CsNaH2 (R-3m)

This crystal was built from CsRbH2 (R-3m; itself made from CsH by substitution) by replacing Rb by Na.

Structure relaxed by PBEsol in the program GPAW. Also run on that structure: the hybrid HSE06@PBE (GPAW) and revTPSS (VASP). Relaxed separately: the machine-learned potential PET-OMat-S.

Computing times, on virtual CPUs of a shared server
Method | k-points | One run
PBEsol (GPAW) | 10×10×10 | 2.7 min on 2 CPUs
revTPSS (VASP) | 10×10×10 | not given
HSE06@PBE (GPAW) | 6×6×6 | 7.9 min on 2 CPUs
PET-OMat-S | n/a | under 1 s on 1 CPU
One run is the wall time to compute the 4-atom cell from scratch, at fixed geometry with those k-points, plus any analysis of its bands, orbitals and charges, which differs between methods.

A machine-learned potential finds that this structure, once disturbed, distorts and gains at least 45 meV per atom.

Trigonal, R-3m (No. 166, hexagonal axes), with a = 3.839 Å, c = 19.978 Å
H 6c (0, 0, 0.2675)
Na 3a (0, 0, 0)
Cs 3b (0, 0, 1/2)

Cs has 6 H at 2.99 Å; Na has 6 H at 2.58 Å.

Property | Method and value
Band gap (eV) | PBEsol gives 1.99, HSE06@PBE gives 3.14, revTPSS gives 2.54
Formation energy (eV/atom) | PBEsol gives −0.121, PET-OMat-S gives −0.100
Volume per atom (Å³) | PBEsol gives 21.24, PET-OMat-S gives 22.78
Bulk modulus (GPa) | PBEsol gives 15
Harmonic-mean electron mass (m_e) | PBEsol gives 0.492, revTPSS gives 0.517
Shear modulus (GPa) | PBEsol gives 7
Highest TO phonon at Γ (cm⁻¹) | PBEsol gives 793, PET-OMat-S gives 756

In PBEsol the gap is indirect; the valence edge is mainly H s and Cs p.

At 0 K, PBEsol finds no imaginary vibration at the zone centre, though PET-OMat-S finds almost no stiffness against one strain.